Relaxed structures: Cd4SSe3

In Cd4SSe3, every Cd atom was replaced by Zn or Hg. Each began in the structure of Cd4SSe3, and the atoms and the lattice relaxed within its symmetry.

Zn4SSe3 (Cm), relaxed in PBE (VASP):
{"group": "Cm", "cell": {"a": 14.846, "b": 4.001, "c": 6.926, "beta": 117.8}, "sites": [["S", "2a", 0.1879, 0, 0.5217], ["Se", "2a", 0.1879, 0.5, 0.0205], ["Se", "2a", 0.4351, 0.5, 0.6011], ["Se", "2a", 0.4392, 0, 0.107], ["Zn", "2a", 0.0002, 0.5, 0.8326], ["Zn", "2a", 0.0064, 0, 0.341], ["Zn", "2a", 0.2456, 0.5, 0.4209], ["Zn", "2a", 0.2495, 0, 0.9068]]}

Hg4SSe3 (Cm), relaxed in PBE (VASP):
{"group": "Cm", "cell": {"a": 16.235, "b": 4.388, "c": 7.594, "beta": 117.88}, "sites": [["Hg", "2a", 0.0002, 0.5, 0.8321], ["Hg", "2a", 0.2503, 0.5, 0.4089], ["Hg", "2a", 0.2549, 0, 0.9292], ["Hg", "2a", 0.4944, 0.5, 0.3292], ["S", "2a", 0.3115, 0.5, 0.1453], ["Se", "2a", 0.0605, 0.5, 0.2285], ["Se", "2a", 0.0648, 0, 0.7306], ["Se", "2a", 0.3116, 0, 0.6444]]}

Hg4SSe3 (Cm), held on the lattice of Cd4SSe3, relaxed in PBE (VASP):
{"group": "Cm", "cell": {"a": 16.032, "b": 4.34, "c": 7.515, "beta": 117.95}, "sites": [["Hg", "2a", 0.0001, 0.5, 0.1691], ["Hg", "2a", 0.2498, 0.5, 0.0913], ["Hg", "2a", 0.2559, 0, 0.5812], ["Hg", "2a", 0.4945, 0.5, 0.6588], ["S", "2a", 0.3114, 0.5, 0.4773], ["Se", "2a", 0.06, 0.5, 0.8923], ["Se", "2a", 0.0654, 0, 0.3997], ["Se", "2a", 0.3112, 0, 0.9786]]}
